Relaxed structures: PbHfS3

Films of PbHfS3 with (010) faces were cut to different thicknesses. Each has the bulk's composition, and bare surfaces. The in-plane lattice was held at the bulk's, and all atoms relaxed.

PbHfS3 (Pnma), relaxed in PBE (VASP):
{"group": "Pnma", "cell": {"a": 9.289, "b": 3.775, "c": 14.169}, "sites": [["Hf", "4c", 0.1623, 0.25, 0.0485], ["Pb", "4c", 0.0323, 0.25, 0.6714], ["S", "4c", 0.0103, 0.25, 0.8965], ["S", "4c", 0.1754, 0.25, 0.4905], ["S", "4c", 0.2355, 0.75, 0.7122]]}

The (010) surface of PbHfS3 (Pnma), 3.8 Å film, relaxed in PBE (VASP):
20
Lattice="14.1693 0 0 0 9.2886 0 0 0 14.8875" pbc="T T F"
S 7.035 1.234 5.97
S 0.049 5.879 5.97
S 13.056 0.572 6.185
S 8.198 5.216 6.185
S 2.508 2.381 6.414
S 4.577 7.025 6.414
Hf 7.718 3.115 7.313
Pb 12.097 4.554 7.26
Hf 13.536 7.759 7.313
Pb 9.157 9.198 7.26
Pb 5.012 0.09 7.628
Hf 0.633 1.53 7.575
Pb 2.072 4.734 7.628
Hf 6.452 6.174 7.575
S 9.592 2.264 8.474
S 11.662 6.908 8.474
S 5.971 4.073 8.703
S 1.113 8.717 8.703
S 14.12 3.41 8.917
S 7.134 8.054 8.917

The (010) surface of PbHfS3 (Pnma), 5.7 Å film, relaxed in PBE (VASP):
30
Lattice="14.1693 0 0 0 9.2886 0 0 0 16.7751" pbc="T T F"
S 0.801 3.025 5.218
S 6.284 7.669 5.218
Pb 7.484 0.786 5.711
Pb 13.77 5.43 5.711
S 7.937 3.917 6.271
S 13.317 8.561 6.271
Hf 14.163 1.424 6.737
S 5.175 1.913 6.654
Hf 7.091 6.068 6.737
S 1.91 6.558 6.654
S 1.698 0.706 8.388
S 8.366 1.108 8.388
S 12.73 2.397 8.388
Hf 6.775 2.918 8.388
Pb 2.467 4.595 8.388
S 5.387 5.351 8.388
S 12.888 5.752 8.388
S 8.524 7.041 8.388
Hf 0.309 7.562 8.388
Pb 4.618 9.24 8.388
Hf 14.163 1.424 10.038
Hf 7.091 6.068 10.038
S 5.175 1.913 10.121
S 1.91 6.558 10.121
S 7.937 3.917 10.504
S 13.317 8.561 10.504
Pb 7.484 0.786 11.064
Pb 13.77 5.43 11.064
S 0.801 3.025 11.557
S 6.284 7.669 11.557

The (010) surface of PbHfS3 (Pnma), 7.6 Å film, relaxed in PBE (VASP):
40
Lattice="14.1693 0 0 0 9.2886 0 0 0 18.6626" pbc="T T F"
S 1.917 2.572 5.601
S 5.168 7.216 5.601
S 12.671 0.082 6.293
S 8.583 4.726 6.293
S 7.289 1.376 6.468
S 13.964 6.021 6.468
Hf 0.386 1.418 6.983
Hf 6.699 6.062 6.983
Pb 9.784 0.076 7.082
Pb 11.47 4.72 7.082
Pb 1.916 4.502 7.447
Pb 5.168 9.146 7.447
Hf 7.895 3.048 8.092
Hf 13.359 7.692 8.092
S 5.656 4.463 8.39
S 1.429 9.107 8.39
S 10.168 2.269 8.564
S 13.935 3.055 8.625
S 11.086 6.914 8.564
S 7.319 7.7 8.625
S 6.85 1.589 10.038
S 0.235 6.233 10.038
S 3.083 2.375 10.099
S 4.001 7.019 10.099
S 12.741 0.182 10.272
S 8.513 4.826 10.272
Hf 0.811 1.597 10.57
Hf 6.274 6.241 10.57
Pb 9.001 0.143 11.216
Pb 12.253 4.787 11.216
Pb 2.699 4.569 11.581
Pb 4.385 9.213 11.581
Hf 7.47 3.226 11.68
Hf 13.784 7.871 11.68
S 0.205 3.268 12.194
S 6.88 7.912 12.194
S 5.586 4.563 12.37
S 1.499 9.207 12.37
S 9.002 2.073 13.061
S 12.252 6.717 13.061
